Relaxed structures: HfPtSe4

Biaxial strain was applied to HfPtSe4 in the (100) plane. Positive strain is tensile. Indices refer to the conventional cell of the ordered crystal (P2/m). On the hexagonal axes of the simpler crystal in which Hf and Pt aren't told apart, (100) is of the type {0001}. The atoms and the rest of the lattice relaxed, so that the only stress is the imposed one.

HfPtSe4 (P2/m), unstable to distortion according to a learned potential, relaxed in rVV10:
{"group": "P2/m", "cell": {"a": 6.027, "b": 3.812, "c": 6.302, "beta": 91.59}, "sites": [["Hf", "1f", 0, 0.5, 0.5], ["Pt", "1a", 0, 0, 0], ["Se", "2m", 0.2655, 0, 0.6771], ["Se", "2n", 0.2486, 0.5, 0.1513]]}

HfPtSe4 (P2/m), -0.5% biaxial strain in the (100) plane, relaxed in r2SCAN+D3(BJ):
{"group": "P2/m", "cell": {"a": 6.094, "b": 3.723, "c": 6.163, "beta": 91.61}, "sites": [["Hf", "1f", 0, 0.5, 0.5], ["Pt", "1a", 0, 0, 0], ["Se", "2m", 0.2591, 0, 0.6796], ["Se", "2n", 0.2424, 0.5, 0.1494]]}

HfPtSe4 (P2/m), -0.5% biaxial strain in the (100) plane, relaxed in rVV10:
{"group": "P2/m", "cell": {"a": 6.058, "b": 3.793, "c": 6.269, "beta": 91.61}, "sites": [["Hf", "1f", 0, 0.5, 0.5], ["Pt", "1a", 0, 0, 0], ["Se", "2m", 0.2656, 0, 0.677], ["Se", "2n", 0.2491, 0.5, 0.1514]]}

HfPtSe4 (P2/m), +0.5% biaxial strain in the (100) plane, relaxed in r2SCAN+D3(BJ):
{"group": "P2/m", "cell": {"a": 6.04, "b": 3.76, "c": 6.225, "beta": 91.59}, "sites": [["Hf", "1f", 0, 0.5, 0.5], ["Pt", "1a", 0, 0, 0], ["Se", "2m", 0.2584, 0, 0.68], ["Se", "2n", 0.2412, 0.5, 0.1491]]}

HfPtSe4 (P2/m), +0.5% biaxial strain in the (100) plane, relaxed in rVV10:
{"group": "P2/m", "cell": {"a": 5.997, "b": 3.831, "c": 6.332, "beta": 91.58}, "sites": [["Hf", "1f", 0, 0.5, 0.5], ["Pt", "1a", 0, 0, 0], ["Se", "2m", 0.2653, 0, 0.6773], ["Se", "2n", 0.2482, 0.5, 0.1512]]}

HfPtSe4 (P2/m), +1% biaxial strain in the (100) plane, relaxed in r2SCAN+D3(BJ):
{"group": "P2/m", "cell": {"a": 6.012, "b": 3.779, "c": 6.256, "beta": 91.58}, "sites": [["Hf", "1f", 0, 0.5, 0.5], ["Pt", "1a", 0, 0, 0], ["Se", "2m", 0.2581, 0, 0.6802], ["Se", "2n", 0.2406, 0.5, 0.149]]}

HfPtSe4 (P2/m), +1% biaxial strain in the (100) plane, relaxed in rVV10:
{"group": "P2/m", "cell": {"a": 5.967, "b": 3.85, "c": 6.364, "beta": 91.56}, "sites": [["Hf", "1f", 0, 0.5, 0.5], ["Pt", "1a", 0, 0, 0], ["Se", "2m", 0.2652, 0, 0.6775], ["Se", "2n", 0.2478, 0.5, 0.1511]]}

HfPtSe4 (P2/m), +1% biaxial strain in the (100) plane, other dimensions held, relaxed in r2SCAN+D3(BJ):
{"group": "P2/m", "cell": {"a": 6.067, "b": 3.779, "c": 6.257, "beta": 91.61}, "sites": [["Hf", "1f", 0, 0.5, 0.5], ["Pt", "1a", 0, 0, 0], ["Se", "2m", 0.2559, 0, 0.6804], ["Se", "2n", 0.2388, 0.5, 0.1491]]}

HfPtSe4 (P2/m), +1% biaxial strain in the (100) plane, other dimensions held, relaxed in rVV10:
{"group": "P2/m", "cell": {"a": 6.027, "b": 3.85, "c": 6.365, "beta": 91.6}, "sites": [["Hf", "1f", 0, 0.5, 0.5], ["Pt", "1a", 0, 0, 0], ["Se", "2m", 0.2627, 0, 0.6778], ["Se", "2n", 0.2458, 0.5, 0.1512]]}
